Relaxed structures: Sn2SSe

Films of Sn2SSe with (100) faces were cut to different thicknesses. Each has the bulk's composition, and bare surfaces. Indices refer to the conventional cell of the ordered crystal (Pmn21). The in-plane lattice was held at the bulk's, and all atoms relaxed.

Sn2SSe (Pmn21), relaxed in PBE (GPAW):
{"group": "Pmn2_1", "cell": {"a": 4.103, "b": 11.578, "c": 4.525}, "sites": [["S", "2a", 0, 0.9019, 0.4892], ["Se", "2a", 0, 0.3946, 0.028], ["Sn", "2a", 0, 0.1254, 0.3698], ["Sn", "2a", 0, 0.6333, 0.113]]}

The (100) surface of Sn2SSe (Pmn21), 6.2 Å film, relaxed in PBE (GPAW):
12
Lattice="11.5776 0 0 0 4.5259 0 0 0 17.1084" pbc="T T F"
S 1.087 0.068 6.649
Sn 4.435 2.298 6.633
Se 6.99 2.284 6.57
Sn 10.247 0.076 6.733
Se 4.426 0.009 8.554
Sn 1.382 1.933 8.554
S 10.296 2.219 8.554
Sn 7.218 4.492 8.554
Sn 10.247 0.076 10.376
S 1.087 0.068 10.459
Sn 4.435 2.298 10.476
Se 6.99 2.284 10.539

The (100) surface of Sn2SSe (Pmn21), 8.2 Å film, relaxed in PBE (GPAW):
16
Lattice="11.5776 0 0 0 4.5259 0 0 0 19.1626" pbc="T T F"
Se 7.062 2.262 6.382
S 1.21 0.001 6.651
Sn 4.415 2.262 6.749
Sn 10.283 0.001 6.865
Sn 1.451 2.265 8.234
Sn 7.274 4.524 8.151
S 10.443 2.263 8.428
Se 4.544 4.525 8.493
S 1.135 0 10.734
Se 7.033 2.262 10.67
Sn 10.126 0.002 10.928
Sn 4.303 2.262 11.012
Sn 1.295 2.264 12.297
Sn 7.162 4.525 12.413
S 10.368 2.264 12.512
Se 4.516 4.525 12.781
